Relaxed structures: ScInN2

Biaxial strain was applied to ScInN2 in the (0001) plane. Positive strain is tensile. Indices refer to the conventional cell of the ordered crystal (R-3m). On the cubic axes of the simpler crystal in which Sc and In aren't told apart, (0001) is of the type {111}. The atoms and the rest of the lattice relaxed, so that the only stress is the imposed one.

ScInN2 (R-3m), +0.8% biaxial strain in the (0001) plane, relaxed in r2SCAN (VASP):
{"group": "R-3m", "cell": {"a": 3.291, "c": 15.624}, "sites": [["In", "3a", 0, 0, 0], ["N", "6c", 0, 0, 0.2463], ["Sc", "3b", 0, 0, 0.5]]}

ScInN2 (R-3m), +0.8% biaxial strain in the (0001) plane, relaxed in optB86b-vdW (VASP):
{"group": "R-3m", "cell": {"a": 3.294, "c": 15.589}, "sites": [["In", "3a", 0, 0, 0], ["N", "6c", 0, 0, 0.2455], ["Sc", "3b", 0, 0, 0.5]]}

ScInN2 (R-3m), +0.8% biaxial strain in the (0001) plane, relaxed in LDA (SIESTA):
{"group": "R-3m", "cell": {"a": 3.256, "c": 15.367}, "sites": [["In", "3a", 0, 0, 0], ["N", "6c", 0, 0, 0.2453], ["Sc", "3b", 0, 0, 0.5]]}

ScInN2 (R-3m), +1.6% biaxial strain in the (0001) plane, relaxed in r2SCAN (VASP):
{"group": "R-3m", "cell": {"a": 3.317, "c": 15.559}, "sites": [["In", "3a", 0, 0, 0], ["N", "6c", 0, 0, 0.2462], ["Sc", "3b", 0, 0, 0.5]]}

ScInN2 (R-3m), +1.6% biaxial strain in the (0001) plane, relaxed in optB86b-vdW (VASP):
{"group": "R-3m", "cell": {"a": 3.32, "c": 15.52}, "sites": [["In", "3a", 0, 0, 0], ["N", "6c", 0, 0, 0.2454], ["Sc", "3b", 0, 0, 0.5]]}

ScInN2 (R-3m), +1.6% biaxial strain in the (0001) plane, relaxed in LDA (SIESTA):
{"group": "R-3m", "cell": {"a": 3.282, "c": 15.296}, "sites": [["In", "3a", 0, 0, 0], ["N", "6c", 0, 0, 0.2452], ["Sc", "3b", 0, 0, 0.5]]}

ScInN2 (R-3m), +2.4% biaxial strain in the (0001) plane, relaxed in r2SCAN (VASP):
{"group": "R-3m", "cell": {"a": 3.344, "c": 15.494}, "sites": [["In", "3a", 0, 0, 0], ["N", "6c", 0, 0, 0.2462], ["Sc", "3b", 0, 0, 0.5]]}

ScInN2 (R-3m), +2.4% biaxial strain in the (0001) plane, relaxed in optB86b-vdW (VASP):
{"group": "R-3m", "cell": {"a": 3.346, "c": 15.451}, "sites": [["In", "3a", 0, 0, 0], ["N", "6c", 0, 0, 0.2453], ["Sc", "3b", 0, 0, 0.5]]}

ScInN2 (R-3m), +2.4% biaxial strain in the (0001) plane, relaxed in LDA (SIESTA):
{"group": "R-3m", "cell": {"a": 3.308, "c": 15.225}, "sites": [["In", "3a", 0, 0, 0], ["N", "6c", 0, 0, 0.2452], ["Sc", "3b", 0, 0, 0.5]]}

ScInN2 (R-3m), +2.4% biaxial strain in the (0001) plane, other dimensions held, relaxed in r2SCAN (VASP):
{"group": "R-3m", "cell": {"a": 3.344, "c": 15.689}, "sites": [["In", "3a", 0, 0, 0], ["N", "6c", 0, 0, 0.2462], ["Sc", "3b", 0, 0, 0.5]]}

ScInN2 (R-3m), +2.4% biaxial strain in the (0001) plane, other dimensions held, relaxed in optB86b-vdW (VASP):
{"group": "R-3m", "cell": {"a": 3.346, "c": 15.658}, "sites": [["In", "3a", 0, 0, 0], ["N", "6c", 0, 0, 0.2453], ["Sc", "3b", 0, 0, 0.5]]}

ScInN2 (R-3m), +2.4% biaxial strain in the (0001) plane, other dimensions held, relaxed in LDA (SIESTA):
{"group": "R-3m", "cell": {"a": 3.308, "c": 15.441}, "sites": [["In", "3a", 0, 0, 0], ["N", "6c", 0, 0, 0.2452], ["Sc", "3b", 0, 0, 0.5]]}
